AuInCl4 (C2/m)

AuInCl4 was built from AuAlCl4 (C2/m; itself made from CdCl2 by substitution) by replacing Al by In.

How was it computed?
The geometry is from PBE+D3(BJ) (GPAW, 550 eV cutoff) under symmetry constraints. Single-point runs followed with the hybrid B3LYP (PySCF) and r2SCAN+rVV10 (VASP). Values from the machine-learned potential PET-OMAD-S+D3(BJ) follow a separate relaxation.

Computing times, on virtual CPUs of a shared server
Method | k-points | One run
PBE+D3(BJ) (GPAW) | 8×8×4 | 2.4 min on 4 CPUs
r2SCAN+rVV10 (VASP) | 8×8×4 | not given
B3LYP (PySCF) | 4×4×2 | not given
PET-OMAD-S+D3(BJ) | n/a | under 1 s on 1 CPU
One run is the wall time to compute the 6-atom cell from scratch, at fixed geometry with those k-points, plus any analysis of its bands, orbitals and charges, which differs between methods.

A machine-learned potential finds that this structure, once disturbed, distorts and gains at least 110 meV per atom.

What does the calculation predict?
Property | Method and value
Band gap (eV) | PBE+D3(BJ) gives 0.90, B3LYP gives 2.19, r2SCAN+rVV10 gives 1.23
Formation energy (eV/atom) | PBE+D3(BJ) gives −0.765, PET-OMAD-S+D3(BJ) gives −0.697
Volume per atom (Å³) | PBE+D3(BJ) gives 25.69, PET-OMAD-S+D3(BJ) gives 23.75

In PBE+D3(BJ) the gap is indirect; the valence edge is mainly Au d and Cl p.

What is known of its stability?
At 0 K, PET-OMAD-S+D3(BJ) finds it unstable, with imaginary vibration at the zone centre (down to 113i cm⁻¹).

Where are the atoms?
The crystal is monoclinic (C2/m). Its primitive cell in fractional coordinates:
a, b, c = 6.145, 6.145, 7.031 Å; α, β, γ = 98.76°, 98.76°, 36.02°
In 0 0 0
Cl 0.8878 0.8878 0.6628
Cl 0.6305 0.6305 0.9091
Cl 0.3695 0.3695 0.0909
Cl 0.1122 0.1122 0.3372
Au 0.5 0.5 0.5

In has 6 Cl at 2.52 to 2.58 Å; Au has 6 Cl at 2.67 to 3.03 Å.